Relaxed structures: Pt2Al3

In Pt2Al3, one Pt atom in 12 was replaced by Ni or Pd. All runs used one cell of 30 atoms, in which the atoms and the lattice relaxed.

Ni substituting for Pt in Pt2Al3 (P-3m1), 1 in 12, relaxed in PBEsol (VASP):
{"group": "P31m", "cell": {"a": 7.251, "c": 10.338}, "sites": [["Al", "1a", 0, 0, 0.1734], ["Al", "1a", 0, 0, 0.6845], ["Al", "2b", "1/3", "2/3", 0.1759], ["Al", "2b", "1/3", "2/3", 0.6775], ["Al", "3c", 0, 0.3283, 0.9964], ["Al", "3c", 0, 0.3337, 0.5005], ["Al", "3c", 0, 0.6676, 0.3223], ["Al", "3c", 0, 0.6739, 0.8252], ["Ni", "1a", 0, 0, 0.9247], ["Pt", "1a", 0, 0, 0.4173], ["Pt", "2b", "1/3", "2/3", 0.4177], ["Pt", "2b", "1/3", "2/3", 0.9174], ["Pt", "3c", 0, 0.6684, 0.5834], ["Pt", "3c", 0, 0.6686, 0.0798]]}

Ni substituting for Pt in Pt2Al3 (P-3m1), 1 in 12, relaxed in PBE (CP2K):
{"group": "P31m", "cell": {"a": 7.316, "c": 10.434}, "sites": [["Al", "1a", 0, 0, 0.1735], ["Al", "1a", 0, 0, 0.6847], ["Al", "2b", "1/3", "2/3", 0.1758], ["Al", "2b", "1/3", "2/3", 0.6775], ["Al", "3c", 0, 0.3286, 0.9967], ["Al", "3c", 0, 0.3337, 0.5005], ["Al", "3c", 0, 0.6676, 0.3222], ["Al", "3c", 0, 0.6739, 0.8252], ["Ni", "1a", 0, 0, 0.9242], ["Pt", "1a", 0, 0, 0.4167], ["Pt", "2b", "1/3", "2/3", 0.4171], ["Pt", "2b", "1/3", "2/3", 0.9168], ["Pt", "3c", 0, 0.6684, 0.5839], ["Pt", "3c", 0, 0.6687, 0.0802]]}

Pd substituting for Pt in Pt2Al3 (P-3m1), 1 in 12, relaxed in PBEsol (VASP):
{"group": "P31m", "cell": {"a": 7.275, "c": 10.38}, "sites": [["Al", "1a", 0, 0, 0.3223], ["Al", "1a", 0, 0, 0.8232], ["Al", "2b", "1/3", "2/3", 0.3237], ["Al", "2b", "1/3", "2/3", 0.8236], ["Al", "3c", 0, 0.3331, 0.6772], ["Al", "3c", 0, 0.3343, 0.1769], ["Al", "3c", 0, 0.6664, 0.9982], ["Al", "3c", 0, 0.6666, 0.5001], ["Pd", "1a", 0, 0, 0.0797], ["Pt", "1a", 0, 0, 0.5821], ["Pt", "2b", "1/3", "2/3", 0.0829], ["Pt", "2b", "1/3", "2/3", 0.5827], ["Pt", "3c", 0, 0.3322, 0.9187], ["Pt", "3c", 0, 0.3333, 0.4179]]}

Pd substituting for Pt in Pt2Al3 (P-3m1), 1 in 12, relaxed in PBE (CP2K):
{"group": "P31m", "cell": {"a": 7.341, "c": 10.48}, "sites": [["Al", "1a", 0, 0, 0.1769], ["Al", "1a", 0, 0, 0.6774], ["Al", "2b", "1/3", "2/3", 0.1764], ["Al", "2b", "1/3", "2/3", 0.6763], ["Al", "3c", 0, 0.3334, 0.4999], ["Al", "3c", 0, 0.3338, 0.0023], ["Al", "3c", 0, 0.6652, 0.823], ["Al", "3c", 0, 0.6669, 0.3228], ["Pd", "1a", 0, 0, 0.9192], ["Pt", "1a", 0, 0, 0.4174], ["Pt", "2b", "1/3", "2/3", 0.4166], ["Pt", "2b", "1/3", "2/3", 0.9166], ["Pt", "3c", 0, 0.6665, 0.5826], ["Pt", "3c", 0, 0.6678, 0.082]]}
